Relaxed structures: Si

Films of Si with (110) faces were cut to different thicknesses. Hydrogen caps every broken bond. The in-plane lattice was held at the bulk's, and all atoms relaxed.

The (110) surface of Si (Ia-3), 4.7 Å film, hydrogen-capped, relaxed in PBE (VASP):
16
Lattice="5.7658 0 0 -1.9219 5.436 0 0 0 18.9799" pbc="T T F"
H 0.017 1.951 6.2
H 3.459 2.591 6.455
H 1.22 0.227 7.104
Si 4.664 2.08 7.181
H 2.66 4.287 7.659
Si 4.12 0.114 8.325
Si 1.803 0.066 8.474
Si -0.537 3.264 9.106
Si 1.334 1.94 9.874
Si 3.305 3.081 10.506
Si 2.578 5.281 10.655
H 1.233 5.296 11.321
Si 0.407 1.013 11.799
H 3.652 2.585 11.876
H 1.289 0.048 12.525
H -0.089 2.026 12.78
